Ti2Ta5Hf (I4/mmm)

Ti2Ta5Hf was derived from Ti2Ta5Nb (I4/mmm) by replacing Nb by Hf.

The geometry is from PBEsol (our DFT code, 420 eV cutoff) under symmetry constraints. Values from the hybrid HSE06 (our DFT code) and r2SCAN (our DFT code) follow a separate relaxation.

Computing times, on virtual CPUs of a shared AMD EPYC server
Method | k-points | One run
PBEsol (our DFT code) | 8×8×8 | 37 s on 1 CPU
r2SCAN (our DFT code) | 8×8×8 | 66 s on 1 CPU
TM (VASP) | 8×8×8 | not given
HSE06 (our DFT code) | 7×7×7 | 37 s on 8 CPUs
PBEsol+DMFT (w2dynamics) | 8×8×8 | not given
One run is the wall time to compute the 8-atom cell from scratch, at fixed geometry with those k-points, plus any analysis of its bands, orbitals and charges, which differs between methods. DMFT's k-points and times are for primitive cells, which can have fewer atoms, and one run covers its bands and all the iterations of its loop.

A machine-learned potential finds that this structure, once disturbed, distorts and gains at least 11 meV per atom. HSE06 tends to make a metal's bands too wide and its moments too large, so a GGA is often nearer to measurement. The density of states is a broadened average over interpolated bands, and can be 20% or more from the value at the Fermi level itself.

Property | Method and value
Formation energy (eV/atom) | PBEsol gives 0.117, HSE06 gives 0.181, r2SCAN gives 0.140
Volume per atom (Å³) | PBEsol gives 17.69, HSE06 gives 18.26, r2SCAN gives 18.18
Bulk modulus (GPa) | PBEsol gives 167
Density of states at E_F (states/eV per atom) | PBEsol gives 1.72, HSE06 gives 1.47, r2SCAN gives 1.67
Shear modulus (GPa) | PBEsol gives 42
Debye temperature from elasticity (K) | PBEsol gives 226
Highest phonon at Γ (cm⁻¹) | PBEsol gives 208, HSE06 gives 202

It has no band gap in PBEsol, and the states at the Fermi level are mainly Ta d and Ti d. It has none in HSE06 either. Dynamical mean-field theory (PBEsol+DMFT in w2dynamics; U = 3.7 eV and J = 0.57 eV on Ti d) describes the paramagnet at 600 K. Such results depend on U and J. The paramagnet is a Fermi liquid. It has a mass enhancement of 1.1 and no large unscreened d moment.

At 0 K, PBEsol finds it unstable, with imaginary vibration at the zone centre (down to 36i cm⁻¹). In PBEsol it is unstable against its elements.

data_Ti2Ta5Hf
_symmetry_space_group_name_H-M 'I4/mmm'
_symmetry_Int_Tables_number 139
_cell_length_a 6.558
_cell_length_b 6.558
_cell_length_c 6.581
_cell_angle_alpha 90
_cell_angle_beta 90
_cell_angle_gamma 90
loop_
_atom_site_label
_atom_site_fract_x
_atom_site_fract_y
_atom_site_fract_z
Ti1 0 0.5 0
Hf1 0 0 0.5
Ta1 0 0 0
Ta2 0.25 0.25 0.25